Computed properties of Be2Pb2P3Sb (C2)

This crystal was built from Be2Sn2P3As (C2) by replacing As by Sb, then replacing Sn by Pb.

We optimised the atoms and lattice with plane-wave r2SCAN in our DFT code, keeping the symmetry. For comparison we relaxed it with PBEsol (our DFT code), the hybrid HISS+SOC (our DFT code) and the machine-learned potential PET-OMat-S.

Computing times, on virtual CPUs of a shared AMD EPYC server
Method | k-points | One run
r2SCAN (our DFT code) | 7×7×7 | 2.3 min on 1 CPU
PBEsol (our DFT code) | 7×7×7 | 69 s on 1 CPU
LAK (VASP) | 7×7×7 | not given
TASK (VASP) | 7×7×7 | not given
HSE06 (our DFT code) | 7×7×7 | 1.9 min on 8 CPUs
HISS+SOC (our DFT code) | 7×7×7 | 5.1 min on 16 CPUs
PET-OMat-S | n/a | under 1 s on 1 CPU
One run is the wall time to compute the 8-atom cell from scratch, at fixed geometry with those k-points, plus any analysis of its bands, orbitals and charges, which differs between methods.

The formation energy's elemental references include orthorhombic P. HISS is a doubly range-separated hybrid on PBE, with exact exchange only at middle range. The density of states is a broadened average over interpolated bands, and can be 20% or more from the value at the Fermi level itself.

The crystal is monoclinic (C2). Its primitive cell in extended XYZ format, in Å:
8
Lattice="-6.9185 0.0286 0.0155 -4.6072 -5.1614 0.0155 2.2605 1.0067 5.0811" pbc="T T T"
Be -0.663 -0.229 2.095
Be -8.652 -3.786 3.017
P -3.874 -3.766 2.556
P -7.64 -1.89 3.518
P -2.749 0.288 1.594
Sb -6.506 -0.898 0.016
Pb -5.209 -2.478 4.422
Pb -3.939 -1.912 0.69

Property | r2SCAN | PBEsol | HISS+SOC | PET-OMat-S
Formation energy (eV/atom) | −0.039 | 0.045 | n/a | 0.020
Volume per atom (Å³) | 22.79 | 22.28 | 22.12 | 23.09
Bulk modulus (GPa) | n/a | 63 | n/a | 58
Density of states at E_F (states/eV per atom) | 0.05 | 0.09 | n/a | n/a
Shear modulus (GPa) | n/a | 35 | n/a | 32
Debye temperature from elasticity (K) | n/a | 284 | n/a | 274
Highest phonon at Γ (cm⁻¹) | 556 | 585 | n/a | 551

It has no band gap in r2SCAN, and the states at the Fermi level are mainly P p and Sb p.

At 0 K, r2SCAN finds no imaginary vibration at the zone centre.